Relaxed structures: Bi2RuFeO6

Biaxial strain was applied to Bi2RuFeO6 in the (11-20) plane. Positive strain is tensile. The atoms and the rest of the lattice relaxed, so that the only stress is the imposed one.

Bi2RuFeO6 (R3), -1% biaxial strain in the (11-20) plane, spin-polarized, relaxed in PBEsol (VASP):
10
Lattice="-2.5907 -3.8871 2.8432 -5.4355 0.0004 0.0009 -2.5899 -3.8852 -2.8398" pbc="T T T"
O -6.379 -5.086 -1.545
O -3.686 -5.134 -1.282
O -6.088 -1.911 -1.135
Bi -10.466 -7.676 0.013
Fe -7.69 -5.625 0.01
Bi -5.186 -3.803 0.007
Ru -2.317 -1.694 -0.001
O -7.482 -3.619 0.49
O -5.899 -5.773 1.088
O -4.83 -3.621 2.381

Bi2RuFeO6 (R3), -2% biaxial strain in the (11-20) plane, spin-polarized, relaxed in PBEsol (VASP):
10
Lattice="-2.5659 -3.8478 2.8772 -5.3806 0.0004 0.0034 -2.5624 -3.8459 -2.8714" pbc="T T T"
O -6.307 -5.025 -1.538
O -3.647 -5.063 -1.315
O -6.039 -1.913 -1.161
Bi -10.333 -7.595 0.028
Fe -7.614 -5.567 0.019
Bi -5.109 -3.752 0.012
Ru -2.303 -1.68 -0.003
O -7.418 -3.59 0.501
O -5.839 -5.732 1.104
O -4.808 -3.582 2.405

Bi2RuFeO6 (R3), -3% biaxial strain in the (11-20) plane, spin-polarized, relaxed in PBEsol (VASP):
10
Lattice="-2.5401 -3.8094 2.9097 -5.3257 0.0004 0.0041 -2.5358 -3.8059 -2.9008" pbc="T T T"
O -6.235 -4.965 -1.531
O -3.608 -4.994 -1.346
O -5.993 -1.918 -1.188
Bi -10.198 -7.513 0.044
Fe -7.534 -5.507 0.025
Bi -5.031 -3.698 0.014
Ru -2.29 -1.666 -0.005
O -7.354 -3.56 0.513
O -5.786 -5.691 1.124
O -4.781 -3.543 2.425

Bi2RuFeO6 (R3), -3% biaxial strain in the (11-20) plane, other dimensions held, spin-polarized, relaxed in PBEsol (VASP):
10
Lattice="-2.538 -3.8076 2.809 -5.3258 0.0003 0 -2.538 -3.8076 -2.809" pbc="T T T"
O -6.285 -4.992 -1.452
O -3.591 -5.05 -1.261
O -5.957 -1.871 -1.148
Bi -10.225 -7.512 -0.001
Fe -7.48 -5.475 0.005
Bi -4.991 -3.667 0.002
Ru -2.34 -1.7 -0.006
O -7.348 -3.621 0.462
O -5.844 -5.649 1.034
O -4.748 -3.517 2.364
